Relaxed structures: IrNi3Si4

In IrNi3Si4, every Ir atom was replaced by Co, Ru or Pt. Each began in the structure of IrNi3Si4, and the atoms and the lattice relaxed within its symmetry.

PtNi3Si4 (Pm), relaxed in PBE:
{"group": "Pm", "cell": {"a": 5.254, "b": 3.451, "c": 5.753, "beta": 90.23}, "sites": [["Ni", "1a", 0.0045, 0, 0.8141], ["Ni", "1b", 0.4955, 0.5, 0.3035], ["Ni", "1b", 0.9895, 0.5, 0.191], ["Pt", "1a", 0.5042, 0, 0.6881], ["Si", "1a", 0.1732, 0, 0.4028], ["Si", "1a", 0.6873, 0, 0.0948], ["Si", "1b", 0.3107, 0.5, 0.9305], ["Si", "1b", 0.8351, 0.5, 0.5752]]}
